Relaxed structures from a DFT study of interstitial K in AlN (P63mc)

They can include metastable forms and reference structures, such as a clean host or a free molecule. Learned potentials proposed many of the starting structures, and made any amorphous part.

A periodic cell (Al32KN32, charge -1), relaxed in r2SCAN:
65
Lattice="7.7677 2.6908 -4.9791 -1.5535 8.0724 -4.9791 7.7677 2.6908 4.9791" pbc="T T T"
N 4.613 9.943 -8.024
N 7.837 9.924 -7.998
Al 6.221 9.053 -7.589
Al 3.094 9.022 -7.435
Al 5.904 7.008 -5.794
N 7.854 6.241 -5.723
N 6.206 9.045 -5.719
N 10.889 11.696 -5.58
N 3.129 8.988 -5.544
N 9.312 8.973 -5.549
Al 9.436 7.135 -5.056
Al 7.777 4.55 -4.962
Al 3.151 7.169 -5.041
Al 4.709 9.841 -4.966
Al 10.832 9.919 -4.965
Al 7.766 9.954 -5.046
Al 0.049 7.249 -4.879
Al 12.375 12.64 -4.897
K 7.281 7.776 -4.033
N 4.699 4.534 -3.104
N 10.91 4.488 -3.058
Al 4.901 6.43 -3.079
N 12.479 7.003 -3.113
N 3.144 7.189 -3.095
N 10.733 10.004 -3.113
N 1.635 4.54 -3.035
N 7.799 4.552 -3.027
N 9.381 7.156 -3.012
Al 12.305 8.908 -2.969
N 4.734 9.827 -3.038
N 7.74 9.908 -3.011
N 13.992 9.881 -2.914
Al 3.177 3.641 -2.497
Al 6.227 3.649 -2.467
Al 9.363 3.629 -2.473
Al 1.615 6.309 -2.464
Al 3.147 8.966 -2.493
Al 10.941 6.27 -2.432
Al 9.352 9.011 -2.421
Al 6.201 9.076 -2.152
Al 7.873 6.218 -2.147
N 6.25 7.189 -2.073
N 12.085 8.795 -1.084
N 3.184 3.567 -0.614
N 6.271 3.591 -0.579
N 9.36 3.635 -0.579
N 14.007 6.319 -0.572
N 1.587 0.938 -0.529
N 10.906 6.266 -0.544
N 9.286 8.99 -0.539
N 7.896 6.231 -0.29
N 6.211 9.119 -0.294
Al 6.199 7.179 -0.151
Al 12.452 7.254 -0.069
Al 3.149 1.807 0.036
Al 4.711 4.431 0.017
Al 10.9 4.51 0.038
N 4.602 6.25 -0.024
Al 7.804 4.435 0.094
Al 9.415 7.217 0.082
N 7.796 4.431 1.943
N 10.873 4.539 1.925
Al 7.847 6.266 2.368
Al 6.245 3.566 2.518
Al 9.357 3.62 2.556

A periodic cell (Al78KN78, charge -1), relaxed in r2SCAN:
157
Lattice="10.8748 2.6908 4.9791 6.2141 5.3816 -9.9581 -1.5535 8.0724 9.9581" pbc="T T T"
Al 7.775 6.246 -7.549
N 7.803 6.228 -5.71
N 10.926 6.243 -5.596
Al 5.801 6.938 -5.444
Al 9.405 7.107 -5.064
Al 4.635 4.502 -4.972
Al 7.73 4.529 -4.953
Al 12.446 7.167 -4.979
K 7.326 7.813 -4.026
N 15.526 7.095 -3.19
N 4.649 4.473 -3.072
N 12.447 7.175 -3.08
N 7.753 9.929 -3.052
N 10.858 9.871 -3.084
N 7.771 4.517 -3.033
N 9.375 7.139 -3.039
Al 15.394 8.902 -2.766
Al 4.787 6.352 -2.621
Al 3.111 3.599 -2.482
Al 6.2 3.61 -2.477
Al 10.917 6.271 -2.459
Al 13.991 6.271 -2.475
Al 12.421 8.977 -2.492
Al 9.337 8.987 -2.44
Al 7.872 6.192 -2.171
Al 6.183 9.102 -2.185
N 6.343 7.249 -2.102
N 15.163 8.768 -0.975
N 1.539 0.885 -0.584
N 3.089 3.565 -0.592
N 6.215 3.585 -0.574
N 4.563 6.229 -0.552
N 13.967 6.239 -0.579
N 10.9 6.272 -0.564
N 12.37 8.969 -0.59
N 13.967 11.641 -0.626
N 4.65 11.664 -0.627
N 7.786 11.687 -0.587
N 10.865 11.658 -0.597
N 9.299 8.97 -0.549
N 7.904 6.183 -0.329
N 6.193 9.139 -0.344
Al 6.196 7.174 -0.176
Al 3.105 1.787 -0.022
Al 4.636 4.487 -0.003
Al 10.866 4.481 0.014
Al 3.093 7.162 0.002
Al 12.444 7.178 0.009
Al 13.96 9.842 -0.01
Al 10.861 9.872 0.019
Al 6.205 12.533 -0.02
Al 12.428 12.539 -0.015
Al 9.328 12.568 0.001
Al 7.782 4.409 0.088
Al 9.382 7.183 0.09
Al 4.599 9.914 0.087
Al 7.79 9.921 0.091
N 6.194 7.18 1.847
N -0.049 1.764 1.902
N 3.114 1.787 1.872
N 1.553 4.491 1.877
N 4.644 4.464 1.904
N 10.862 4.483 1.917
N 3.082 7.191 1.907
N 12.429 7.177 1.91
N 10.874 9.871 1.912
N 13.965 9.864 1.894
N 6.204 12.523 1.861
N 9.318 12.549 1.901
N 12.432 12.542 1.886
N 15.554 12.531 1.917
N 7.755 4.437 1.965
N 9.353 7.199 1.964
N 4.614 9.881 1.962
N 7.789 9.89 1.967
Al 4.659 6.284 2.437
Al 7.744 6.292 2.407
Al 6.2 8.962 2.441
Al 3.092 3.58 2.473
Al 6.18 3.562 2.486
Al 9.319 3.568 2.499
Al 1.542 6.292 2.46
Al 10.886 6.28 2.511
Al 3.079 8.97 2.513
Al 9.33 8.987 2.528
Al 12.437 8.973 2.501
Al 13.984 11.636 2.497
Al 4.644 11.67 2.494
Al 7.755 11.675 2.524
Al 10.876 11.656 2.493
Al 9.329 14.336 2.461
Al 12.418 14.33 2.465
N -0.037 3.629 4.241
N 7.742 6.298 4.321
N 3.076 3.572 4.389
N 6.169 3.561 4.371
N 9.3 3.579 4.4
N 1.546 6.338 4.361
N 4.641 6.271 4.364
N 10.869 6.271 4.406
N 3.093 8.98 4.407
N 6.195 8.978 4.371
N 9.306 8.985 4.408
N 12.393 8.974 4.396
N 4.646 11.684 4.389
N 7.746 11.677 4.423
N 10.865 11.653 4.392
N 13.97 11.666 4.401
N 12.412 14.331 4.354
Al 7.712 4.511 4.879
Al 1.525 4.586 4.885
Al 6.196 7.182 4.938
Al 9.287 7.178 4.933
Al 13.968 15.213 4.909
Al 4.636 4.483 4.97
Al 10.861 4.477 4.964
Al 3.114 7.193 4.968
Al 12.433 7.182 4.963
Al 1.536 9.857 4.996
Al 4.652 9.887 4.964
Al 7.742 9.872 4.973
Al 10.856 9.865 4.988
Al 9.318 12.536 4.995
Al 12.414 12.549 4.983
N 7.679 4.527 6.747
N 9.28 7.181 6.82
N -0.006 7.182 6.875
N 3.112 7.194 6.867
N 6.192 7.187 6.851
N 1.54 9.864 6.892
N 4.661 9.888 6.873
N 7.754 9.867 6.879
N 10.85 9.864 6.885
N 12.403 12.549 6.883
N 9.321 12.554 6.894
Al 7.742 6.277 7.425
Al 10.843 6.302 7.376
Al 1.565 6.318 7.478
Al 4.655 6.284 7.458
Al -0.007 8.97 7.472
Al 3.11 8.986 7.455
Al 6.201 8.971 7.457
Al 9.302 8.952 7.464
Al 7.766 11.65 7.479
Al 10.864 11.652 7.481
N 9.314 8.937 9.373
N 3.109 8.97 9.355
N 6.209 8.955 9.36
N 7.777 11.624 9.383
N 10.856 11.655 9.378
Al 4.658 9.862 9.943
Al 9.323 7.115 9.955
Al 7.769 9.834 9.953
Al 10.849 9.87 9.955
N 4.657 9.849 11.837
N 7.763 9.85 11.853
Al 9.32 8.957 12.426

A periodic cell (Al32KN32, charge -1), relaxed in r2SCAN:
65
Lattice="7.7677 2.6908 -4.9791 -1.5535 8.0724 -4.9791 7.7677 2.6908 4.9791" pbc="T T T"
N 4.686 9.794 -8.025
N 7.716 9.894 -8.028
Al 6.217 8.93 -7.451
N 10.823 11.982 -5.928
N 7.782 6.268 -5.575
N 6.258 8.979 -5.568
N 9.357 9.005 -5.628
N 3.111 9.096 -5.496
Al 10.926 10.208 -5.387
Al 3.018 7.225 -5.163
N 4.785 6.286 -5.075
Al 9.309 7.189 -5.055
Al 4.683 9.924 -5.041
Al 7.826 9.875 -4.966
Al 7.838 4.495 -4.936
Al -0.085 7.202 -4.925
Al 6.355 7.254 -4.882
Al 12.376 12.423 -4.931
K 11.468 8.219 -4.01
N 10.8 4.582 -3.155
N 3.02 7.252 -3.181
N 4.748 9.92 -3.151
N 7.825 4.534 -3.069
N 9.363 7.179 -3.052
N 6.359 7.263 -3.064
N 7.817 9.857 -3.058
N 4.67 4.397 -3.031
N 1.476 4.483 -3.033
Al 4.683 6.387 -2.955
N 13.912 9.79 -3.029
Al 3.095 9.09 -2.78
Al 3.013 3.503 -2.668
Al 6.34 3.505 -2.672
Al 1.536 6.307 -2.552
Al 10.911 11.469 -2.625
Al 9.339 3.607 -2.48
Al 6.24 9.002 -2.469
Al 7.798 6.294 -2.435
Al 10.851 6.219 -2.256
Al 9.266 8.93 -2.286
N 12.48 7.131 -2.207
N 10.918 9.705 -2.122
Al 12.568 8.974 -1.959
Al 4.708 4.515 -1.107
N 4.693 6.363 -1.018
N 3.093 3.637 -0.74
N 6.252 3.609 -0.723
N 1.58 0.906 -0.595
N 9.303 3.584 -0.584
N 6.191 8.96 -0.584
N 7.701 6.258 -0.544
N 10.735 6.248 -0.365
N 14.13 6.175 -0.371
N 9.146 8.911 -0.419
Al 3.114 1.883 -0.06
Al 12.462 7.061 -0.146
Al 10.863 4.427 0.016
Al 7.733 4.471 0.01
Al 6.098 7.164 -0.046
Al 9.195 7.165 0.093
N 7.763 4.447 1.925
N 10.884 4.395 1.893
Al 9.338 3.558 2.502
Al 7.734 6.237 2.49
Al 6.277 3.518 2.672

A periodic cell (Al78KN78, charge -1), relaxed in r2SCAN:
157
Lattice="10.8748 2.6908 4.9791 6.2141 5.3816 -9.9581 -1.5535 8.0724 9.9581" pbc="T T T"
Al 7.729 6.281 -7.491
Al 12.47 7.2 -5.998
N 10.854 6.301 -5.692
N 7.755 6.269 -5.587
N 4.691 6.27 -5.538
Al 6.229 7.19 -4.98
Al 9.268 7.181 -5.044
Al 4.712 4.479 -4.905
K 11.385 8.218 -3.998
N 7.771 4.471 -3.067
N 9.337 7.149 -3.078
N 6.238 7.185 -3.082
N 15.522 7.155 -3.056
N 7.799 9.841 -3.066
N 4.694 4.489 -3.011
N 13.931 9.81 -3.03
Al 3.097 3.569 -2.524
Al 6.229 3.564 -2.462
Al 4.699 6.286 -2.455
Al 7.778 6.27 -2.501
Al 6.218 8.985 -2.495
Al 15.524 8.95 -2.467
Al 10.85 6.21 -2.273
Al 14.028 6.236 -2.327
N 12.462 7.13 -2.268
Al 9.251 8.913 -2.269
N 10.896 9.683 -2.134
Al 12.569 8.974 -1.991
N 1.526 0.879 -0.574
N 3.09 3.586 -0.622
N 4.661 6.3 -0.577
N 7.748 6.261 -0.624
N 6.163 8.99 -0.606
N 7.746 11.646 -0.584
N 4.639 11.674 -0.582
N 10.866 11.741 -0.566
N 14.019 11.651 -0.585
N 6.222 3.562 -0.543
N 10.765 6.202 -0.414
N 14.115 6.195 -0.426
N 9.149 8.884 -0.398
N 12.557 8.982 -0.166
Al 10.828 9.869 -0.158
Al 4.63 4.493 -0.08
Al 7.808 4.487 -0.062
Al 12.456 7.093 -0.098
Al 3.047 7.197 -0.107
Al 3.073 1.804 -0.048
Al 6.232 7.198 -0.044
Al 4.632 9.876 0.014
Al 6.203 12.549 0.012
Al 9.321 12.529 -0.019
Al 12.424 12.523 -0.04
Al 10.866 4.428 0.07
Al 9.254 7.13 0.122
Al 7.687 9.868 0.077
Al 14.085 9.906 0.141
N 3.053 1.812 1.847
N 1.536 4.5 1.848
N 4.618 4.533 1.799
N 7.835 4.524 1.807
N 3.031 7.217 1.775
N 6.259 7.201 1.823
N -0.032 1.792 1.901
N 12.425 7.106 1.886
N 4.647 9.861 1.914
N 10.826 9.873 1.862
N 9.283 12.523 1.879
N 12.454 12.513 1.862
N 6.199 12.557 1.912
N 15.55 12.575 1.883
N 10.882 4.433 1.951
N 9.306 7.159 1.99
N 7.715 9.88 1.961
N 14.056 9.897 2.002
Al 6.23 3.732 2.243
Al 4.629 6.386 2.252
Al 12.41 8.951 2.309
Al 3.087 3.613 2.428
Al 1.542 6.289 2.444
Al 10.867 11.636 2.437
Al 9.191 14.286 2.361
Al 12.562 14.268 2.36
Al 9.313 3.586 2.509
Al 7.756 6.285 2.51
Al 10.881 6.257 2.483
Al 3.088 8.961 2.484
Al 6.192 8.953 2.53
Al 9.309 8.98 2.473
Al 4.656 11.648 2.513
Al 7.745 11.652 2.519
Al 14.008 11.678 2.506
N 6.265 3.674 4.073
N 4.632 6.569 4.058
N 3.143 3.61 4.315
N 12.398 8.969 4.287
N 12.455 14.35 4.284
N 0.036 3.598 4.384
N 9.276 3.59 4.409
N 1.566 6.277 4.357
N 7.745 6.278 4.401
N 10.858 6.262 4.389
N 3.098 8.971 4.388
N 6.219 8.976 4.421
N 9.31 8.977 4.389
N 4.688 11.655 4.412
N 7.785 11.684 4.415
N 10.872 11.689 4.36
N 13.958 11.708 4.382
Al 4.685 4.856 4.693
Al 12.405 7.196 4.914
Al 10.874 9.875 4.927
Al 1.614 4.491 4.983
Al 7.69 4.492 4.992
Al 10.843 4.483 4.976
Al 3.118 7.183 4.958
Al 6.173 7.151 5.002
Al 9.308 7.176 4.957
Al 1.58 9.817 5.049
Al 4.657 9.852 4.994
Al 7.769 9.868 4.982
Al 6.225 12.55 4.991
Al 9.343 12.598 4.97
Al 12.405 12.585 4.978
Al 13.954 15.257 4.999
N 10.864 9.884 6.848
N 3.124 7.147 6.866
N 0.027 7.151 6.874
N 6.23 7.178 6.908
N 9.317 7.162 6.868
N 1.567 9.812 6.938
N 4.66 9.854 6.906
N 7.767 9.864 6.883
N 9.333 12.58 6.878
N 12.421 12.582 6.878
Al 4.69 6.082 7.326
Al 9.328 8.964 7.437
Al 7.788 11.652 7.448
Al 1.586 6.257 7.472
Al 7.763 6.264 7.469
Al 10.877 6.287 7.452
Al 0.005 8.933 7.494
Al 3.128 8.918 7.494
Al 6.218 8.95 7.479
Al 10.88 11.669 7.471
N 9.347 8.966 9.34
N 7.787 11.636 9.338
N 3.096 8.97 9.407
N 6.233 8.973 9.399
N 10.882 11.657 9.383
Al 9.347 7.186 9.941
Al 7.803 9.862 9.921
Al 10.896 9.853 9.949
Al 4.665 9.83 9.956
N 7.816 9.876 11.82
N 4.664 9.839 11.934
Al 9.353 8.972 12.452

A periodic cell (Al32KN32, charge +1), relaxed in HSE06:
65
Lattice="7.7677 2.6908 -4.9791 -1.5535 8.0724 -4.9791 7.7677 2.6908 4.9791" pbc="T T T"
K 5.274 10.217 -9.065
N 7.713 9.829 -8.062
Al 3.068 8.964 -7.242
Al 6.299 8.899 -7.123
N 4.668 9.87 -7.02
N 10.887 11.682 -5.741
N 4.677 6.287 -5.577
N 7.799 6.301 -5.598
N 9.375 8.995 -5.576
N 2.976 8.907 -5.324
N 6.346 8.911 -5.251
Al 7.746 4.527 -5.077
Al 4.642 9.864 -5.111
Al 3.106 7.104 -4.955
Al 9.333 7.206 -4.99
Al 10.912 9.944 -5.008
Al 6.242 7.086 -4.937
Al 7.882 9.916 -4.941
N 4.717 4.438 -3.081
N 7.693 4.433 -3.085
N 1.581 4.494 -3.092
N 10.771 4.528 -3.085
N 3.102 7.092 -3.09
N 6.228 7.068 -3.091
N 9.309 7.189 -3.096
N 12.331 7.267 -3.089
N 4.649 9.867 -3.076
N 7.878 9.926 -3.085
N 13.992 9.945 -3.081
N 10.906 9.956 -3.082
Al 2.96 8.9 -2.751
Al 6.373 8.888 -2.79
Al 0.029 3.635 -2.513
Al 3.131 3.586 -2.51
Al 9.276 3.575 -2.492
Al 7.79 6.247 -2.495
Al 1.546 6.263 -2.49
Al 4.665 6.25 -2.49
Al 10.85 6.302 -2.473
Al 9.382 8.981 -2.512
Al 12.431 9.035 -2.493
Al 6.178 3.694 -2.148
Al 4.657 9.868 -1.233
N 13.983 6.351 -0.868
N 6.283 8.942 -0.866
N 1.513 0.886 -0.592
N 3.107 3.599 -0.61
N 9.347 3.603 -0.599
N 4.67 6.327 -0.601
N 7.799 6.303 -0.604
N 10.898 6.283 -0.582
N 9.355 8.936 -0.621
N 6.211 3.738 -0.276
Al 6.237 7.218 -0.064
Al 12.47 7.16 -0.056
Al 7.818 9.829 -0.099
Al 3.016 1.827 0.025
Al 10.937 4.49 -0.027
Al 4.575 4.578 0.038
Al 7.857 4.557 0.034
Al 9.349 7.171 -0.006
N 10.944 4.484 1.901
N 7.862 4.557 1.889
Al 6.208 3.767 2.179
Al 9.365 3.619 2.49

A periodic cell (Al32KN32, charge -1), relaxed in HSE06:
65
Lattice="7.7677 2.6908 -4.9791 -1.5535 8.0724 -4.9791 7.7677 2.6908 4.9791" pbc="T T T"
N 7.877 9.915 -8.154
N 4.541 9.957 -8.163
Al 6.199 9.007 -8.06
Al 3.14 8.977 -7.442
Al 6.191 7.67 -6.094
N 4.607 6.283 -5.798
N 7.847 6.268 -5.798
N 9.274 8.941 -5.551
N 10.835 11.624 -5.563
N 3.132 8.96 -5.529
Al 7.858 4.471 -5.066
Al 9.301 7.139 -5.025
Al 3.16 7.154 -4.997
Al 12.359 12.615 -5.046
Al 4.693 9.793 -4.852
Al 7.733 9.769 -4.853
Al 10.78 9.861 -4.929
N 6.207 8.732 -4.587
K 6.233 6.228 -4.131
N 1.631 4.501 -3.074
N 4.657 4.541 -3.07
N 7.791 4.512 -3.067
N 10.854 4.454 -3.057
N 9.292 7.143 -3.078
N 12.401 7.08 -3.072
N 3.155 7.155 -3.062
N 10.825 9.892 -3.079
N 4.587 9.891 -2.914
N 7.846 9.873 -2.926
Al 6.215 8.916 -2.657
Al 12.369 8.904 -2.697
Al 9.317 3.538 -2.473
Al 3.137 3.579 -2.47
Al 6.215 3.58 -2.484
Al 10.857 6.228 -2.495
Al 1.539 6.277 -2.478
Al 3.076 8.945 -2.457
Al 9.352 8.939 -2.445
Al 7.887 6.236 -2.199
Al 4.556 6.254 -2.203
N 6.227 7.142 -2.094
N 1.617 0.901 -0.594
N 3.116 3.541 -0.575
N 6.231 3.516 -0.571
N 9.319 3.472 -0.565
N 10.881 6.213 -0.601
N 13.987 6.362 -0.573
N 9.375 8.922 -0.573
N 4.506 6.174 -0.372
N 7.935 6.152 -0.369
N 6.207 9.053 -0.255
Al 6.219 7.128 -0.193
Al 12.369 7.173 -0.089
Al 7.842 9.879 -0.058
Al 3.134 1.771 0.032
Al 4.656 4.383 0.047
Al 10.852 4.43 0.024
Al 7.795 4.361 0.053
Al 9.406 7.165 0.058
N 6.228 6.993 1.745
N 7.795 4.364 1.915
N 10.885 4.49 1.913
Al 7.847 6.197 2.295
Al 6.206 3.592 2.53
Al 9.373 3.571 2.519

A periodic cell (Al32KN32, net moment 1 μB), relaxed in HSE06:
65
Lattice="7.7677 2.6908 -4.9791 -1.5535 8.0724 -4.9791 7.7677 2.6908 4.9791" pbc="T T T"
N 7.709 9.9 -8.152
Al 3.092 8.962 -7.193
Al 6.458 8.84 -7.086
N 4.732 9.843 -6.955
N 10.895 11.684 -5.758
N 4.677 6.286 -5.577
N 7.797 6.252 -5.542
N 9.401 9.011 -5.531
N 2.972 8.908 -5.297
N 6.323 8.928 -5.117
Al 4.647 9.878 -5.08
Al 7.745 4.473 -5.047
Al 9.319 7.209 -4.991
Al 10.927 9.95 -5.008
Al 3.09 7.094 -4.936
Al 6.247 7.077 -4.925
Al 7.893 9.919 -4.928
K 12.847 12.673 -4.08
N 13.942 9.932 -3.162
N 4.739 4.421 -3.08
N 7.692 4.421 -3.081
N 1.628 4.468 -3.133
N 10.767 4.541 -3.083
N 3.061 7.072 -3.075
N 6.209 7.052 -3.08
N 9.306 7.199 -3.096
N 12.331 7.276 -3.086
N 4.617 9.901 -3.086
N 7.888 9.961 -3.077
N 10.91 9.976 -3.074
Al 6.364 8.901 -2.884
Al 2.945 8.888 -2.746
Al 3.147 3.585 -2.518
Al 9.269 3.578 -2.509
Al 0.023 3.746 -2.47
Al 1.445 6.218 -2.46
Al 4.64 6.239 -2.498
Al 7.783 6.242 -2.513
Al 10.85 6.312 -2.48
Al 9.38 8.999 -2.517
Al 12.43 9.051 -2.504
Al 6.213 3.664 -2.151
Al 4.681 9.874 -1.27
N 6.29 8.947 -0.921
N 13.99 6.329 -0.846
N 1.532 0.909 -0.619
N 3.108 3.608 -0.612
N 9.349 3.605 -0.602
N 4.664 6.321 -0.621
N 7.81 6.304 -0.629
N 10.909 6.281 -0.596
N 9.348 8.944 -0.634
N 6.217 3.759 -0.276
Al 6.238 7.217 -0.111
Al 12.479 7.155 -0.053
Al 7.792 9.853 -0.13
Al 3.012 1.838 0.03
Al 10.947 4.49 -0.035
Al 4.58 4.585 0.037
Al 7.86 4.577 0.048
Al 9.357 7.175 -0.024
N 10.982 4.482 1.899
N 7.863 4.611 1.901
Al 6.219 3.801 2.193
Al 9.368 3.656 2.48

A periodic cell (Al32KN32, charge +1), relaxed in DD-RSH-CAM:
65
Lattice="7.7677 2.6908 -4.9791 -1.5535 8.0724 -4.9791 7.7677 2.6908 4.9791" pbc="T T T"
K 5.278 10.22 -9.067
N 7.715 9.83 -8.059
Al 3.069 8.965 -7.243
Al 6.296 8.9 -7.125
N 4.667 9.871 -7.02
N 10.887 11.682 -5.742
N 4.677 6.288 -5.575
N 7.799 6.299 -5.597
N 9.373 8.994 -5.576
N 2.977 8.907 -5.327
N 6.346 8.91 -5.256
Al 7.748 4.526 -5.077
Al 4.643 9.864 -5.115
Al 3.104 7.106 -4.955
Al 9.333 7.205 -4.989
Al 10.912 9.942 -5.009
Al 6.242 7.087 -4.937
Al 7.88 9.914 -4.941
N 4.715 4.441 -3.078
N 7.695 4.434 -3.082
N 1.581 4.493 -3.092
N 10.773 4.526 -3.087
N 3.101 7.095 -3.092
N 6.229 7.07 -3.092
N 9.31 7.189 -3.096
N 12.334 7.267 -3.091
N 4.65 9.867 -3.072
N 7.876 9.924 -3.088
N 13.992 9.942 -3.078
N 10.905 9.954 -3.08
Al 6.373 8.888 -2.786
Al 2.961 8.9 -2.749
Al 0.031 3.632 -2.512
Al 3.13 3.586 -2.508
Al 9.279 3.576 -2.49
Al 7.79 6.249 -2.494
Al 1.548 6.262 -2.489
Al 4.665 6.254 -2.491
Al 10.852 6.302 -2.475
Al 9.38 8.98 -2.511
Al 12.43 9.034 -2.492
Al 6.178 3.692 -2.151
Al 4.656 9.867 -1.232
N 13.982 6.35 -0.866
N 6.281 8.942 -0.864
N 1.516 0.888 -0.595
N 3.107 3.6 -0.608
N 9.346 3.602 -0.597
N 4.669 6.326 -0.602
N 7.799 6.302 -0.603
N 10.897 6.283 -0.584
N 9.354 8.938 -0.62
N 6.211 3.738 -0.281
Al 6.236 7.216 -0.064
Al 12.468 7.161 -0.057
Al 7.818 9.831 -0.1
Al 3.019 1.825 0.025
Al 10.937 4.492 -0.028
Al 4.578 4.577 0.039
Al 7.855 4.556 0.034
Al 9.349 7.172 -0.006
N 10.942 4.485 1.901
N 7.86 4.556 1.887
Al 6.208 3.767 2.184
Al 9.363 3.617 2.487

A periodic cell (Al32KN32, charge -1), relaxed in DD-RSH-CAM:
65
Lattice="7.7677 2.6908 -4.9791 -1.5535 8.0724 -4.9791 7.7677 2.6908 4.9791" pbc="T T T"
N 7.876 9.915 -8.152
N 4.544 9.956 -8.161
Al 6.2 9 -8.068
Al 3.14 8.977 -7.444
Al 6.191 7.669 -6.09
N 4.6 6.282 -5.796
N 7.853 6.267 -5.796
N 9.276 8.941 -5.55
N 10.835 11.624 -5.56
N 3.129 8.959 -5.528
Al 7.853 4.471 -5.067
Al 9.302 7.142 -5.022
Al 3.155 7.154 -4.996
Al 12.362 12.61 -5.038
Al 7.739 9.773 -4.85
Al 10.784 9.858 -4.927
Al 4.686 9.797 -4.849
N 6.206 8.745 -4.603
K 6.234 6.219 -4.134
N 1.629 4.497 -3.075
N 4.658 4.539 -3.066
N 7.79 4.506 -3.063
N 10.856 4.455 -3.057
N 9.295 7.143 -3.071
N 12.4 7.081 -3.072
N 3.152 7.156 -3.058
N 10.827 9.889 -3.079
N 4.585 9.891 -2.918
N 7.848 9.874 -2.93
Al 6.215 8.916 -2.687
Al 12.371 8.903 -2.69
Al 9.321 3.538 -2.471
Al 3.137 3.578 -2.469
Al 6.213 3.576 -2.479
Al 10.86 6.227 -2.492
Al 1.536 6.276 -2.478
Al 3.077 8.946 -2.453
Al 9.351 8.942 -2.444
Al 7.884 6.237 -2.204
Al 4.559 6.257 -2.207
N 6.228 7.152 -2.102
N 1.611 0.901 -0.593
N 3.114 3.542 -0.574
N 6.23 3.521 -0.564
N 9.321 3.476 -0.562
N 10.886 6.218 -0.598
N 13.987 6.354 -0.577
N 9.372 8.921 -0.572
N 4.505 6.173 -0.385
N 7.937 6.154 -0.382
Al 6.218 7.126 -0.204
N 6.211 9.049 -0.231
Al 12.374 7.172 -0.088
Al 3.131 1.771 0.031
Al 4.651 4.389 0.049
Al 10.854 4.434 0.026
Al 7.842 9.88 -0.05
Al 7.798 4.367 0.053
Al 9.404 7.161 0.058
N 6.228 6.985 1.738
N 7.796 4.365 1.913
N 10.883 4.488 1.914
Al 7.843 6.197 2.3
Al 6.207 3.59 2.527
Al 9.371 3.569 2.521

A periodic cell (Al32KN32, net moment 1 μB), relaxed in DD-RSH-CAM:
65
Lattice="7.7677 2.6908 -4.9791 -1.5535 8.0724 -4.9791 7.7677 2.6908 4.9791" pbc="T T T"
N 7.711 9.901 -8.149
Al 3.092 8.962 -7.194
Al 6.453 8.841 -7.089
N 4.73 9.845 -6.957
N 10.895 11.685 -5.758
N 4.677 6.287 -5.576
N 7.796 6.252 -5.541
N 9.399 9.011 -5.531
N 2.972 8.908 -5.301
N 6.321 8.928 -5.12
Al 4.647 9.878 -5.086
Al 7.747 4.474 -5.047
Al 9.319 7.209 -4.99
Al 10.926 9.948 -5.008
Al 3.09 7.097 -4.935
Al 6.248 7.079 -4.925
Al 7.891 9.917 -4.927
K 12.848 12.675 -4.083
N 13.942 9.928 -3.159
N 4.737 4.423 -3.078
N 7.695 4.422 -3.078
N 1.628 4.468 -3.132
N 10.769 4.539 -3.085
N 3.063 7.076 -3.078
N 6.212 7.054 -3.082
N 9.307 7.199 -3.095
N 12.334 7.275 -3.088
N 4.617 9.901 -3.082
N 7.887 9.957 -3.079
N 10.91 9.973 -3.072
Al 6.363 8.901 -2.881
Al 2.946 8.889 -2.743
Al 3.147 3.585 -2.516
Al 9.271 3.579 -2.508
Al 0.025 3.742 -2.47
Al 1.449 6.218 -2.46
Al 4.643 6.243 -2.499
Al 7.783 6.244 -2.51
Al 10.852 6.311 -2.483
Al 9.378 8.998 -2.515
Al 12.429 9.049 -2.504
Al 6.213 3.663 -2.154
Al 4.68 9.873 -1.27
N 6.287 8.948 -0.919
N 13.99 6.328 -0.845
N 1.532 0.909 -0.621
N 3.108 3.608 -0.609
N 9.348 3.605 -0.6
N 4.663 6.321 -0.622
N 7.81 6.304 -0.627
N 10.909 6.281 -0.599
N 9.348 8.945 -0.632
N 6.216 3.759 -0.282
Al 6.236 7.215 -0.11
Al 12.478 7.155 -0.054
Al 7.792 9.855 -0.129
Al 3.014 1.836 0.029
Al 10.946 4.491 -0.035
Al 4.583 4.584 0.037
Al 7.857 4.577 0.048
Al 9.357 7.175 -0.023
N 10.979 4.483 1.901
N 7.861 4.608 1.898
Al 6.219 3.8 2.198
Al 9.366 3.652 2.478
